Relaxed structures: SrTiO3

In SrTiO3, one O atom in 24 was replaced by N, F or Cl. All runs used one cell of 40 atoms, in which the atoms and the lattice relaxed.

N substituting for O in SrTiO3 (Pm-3m), 1 in 24, spin-polarized, relaxed in PBEsol:
{"group": "P4/mmm", "cell": {"a": 7.788, "c": 7.812}, "sites": [["N", "1c", 0.5, 0.5, 0], ["O", "1a", 0, 0, 0], ["O", "1b", 0, 0, 0.5], ["O", "1d", 0.5, 0.5, 0.5], ["O", "2e", 0, 0.5, 0.5], ["O", "2f", 0, 0.5, 0], ["O", "8s", 0, 0.2498, 0.2499], ["O", "8t", 0.2489, 0.5, 0.2508], ["Sr", "4j", 0.2481, 0.2481, 0], ["Sr", "4k", 0.2504, 0.2504, 0.5], ["Ti", "2g", 0, 0, 0.2507], ["Ti", "2h", 0.5, 0.5, 0.2499], ["Ti", "4i", 0, 0.5, 0.2498]]}

F substituting for O in SrTiO3 (Pm-3m), 1 in 24, relaxed in PBEsol:
{"group": "P4/mmm", "cell": {"a": 7.783, "c": 7.821}, "sites": [["F", "1c", 0.5, 0.5, 0], ["O", "1a", 0, 0, 0], ["O", "1b", 0, 0, 0.5], ["O", "1d", 0.5, 0.5, 0.5], ["O", "2e", 0, 0.5, 0.5], ["O", "2f", 0, 0.5, 0], ["O", "8s", 0, 0.25, 0.2501], ["O", "8t", 0.2525, 0.5, 0.2462], ["Sr", "4j", 0.2454, 0.2454, 0], ["Sr", "4k", 0.245, 0.245, 0.5], ["Ti", "2g", 0, 0, 0.25], ["Ti", "2h", 0.5, 0.5, 0.263], ["Ti", "4i", 0, 0.5, 0.249]]}

Cl substituting for O in SrTiO3 (Pm-3m), 1 in 24, relaxed in PBEsol:
{"group": "P4/mmm", "cell": {"a": 7.771, "c": 8.061}, "sites": [["Cl", "1c", 0.5, 0.5, 0], ["O", "1a", 0, 0, 0], ["O", "1b", 0, 0, 0.5], ["O", "1d", 0.5, 0.5, 0.5], ["O", "2e", 0, 0.5, 0.5], ["O", "2f", 0, 0.5, 0], ["O", "8s", 0, 0.249, 0.2484], ["O", "8t", 0.2505, 0.5, 0.2607], ["Sr", "4j", 0.2367, 0.2367, 0], ["Sr", "4k", 0.2446, 0.2446, 0.5], ["Ti", "2g", 0, 0, 0.2525], ["Ti", "2h", 0.5, 0.5, 0.2783], ["Ti", "4i", 0, 0.5, 0.2519]]}
